Relaxed structures: YNi2B2C

In YNi2B2C, one Y atom in 5 was replaced by Ti, La or Er. All runs used one cell of 30 atoms, in which the atoms and the lattice relaxed.

Ti substituting for Y in YNi2B2C (I4/mmm), 1 in 5, relaxed in PBEsol (VASP):
{"group": "I4/m", "cell": {"a": 7.714, "c": 10.4}, "sites": [["B", "4e", 0, 0, 0.1427], ["B", "16i", 0.1001, 0.7029, 0.3568], ["C", "2a", 0, 0, 0], ["C", "8h", 0.0966, 0.719, 0.5], ["Ni", "4d", 0, 0.5, 0.25], ["Ni", "16i", 0.0996, 0.1998, 0.2495], ["Ti", "2b", 0, 0, 0.5], ["Y", "8h", 0.0979, 0.696, 0]]}

La substituting for Y in YNi2B2C (I4/mmm), 1 in 5, relaxed in PBEsol (VASP):
{"group": "I4/m", "cell": {"a": 7.947, "c": 10.189}, "sites": [["B", "4e", 0, 0, 0.1471], ["B", "16i", 0.1005, 0.6974, 0.3534], ["C", "2a", 0, 0, 0], ["C", "8h", 0.1018, 0.6899, 0.5], ["La", "2b", 0, 0, 0.5], ["Ni", "4d", 0, 0.5, 0.25], ["Ni", "16i", 0.1002, 0.2005, 0.2503], ["Y", "8h", 0.1016, 0.7023, 0]]}
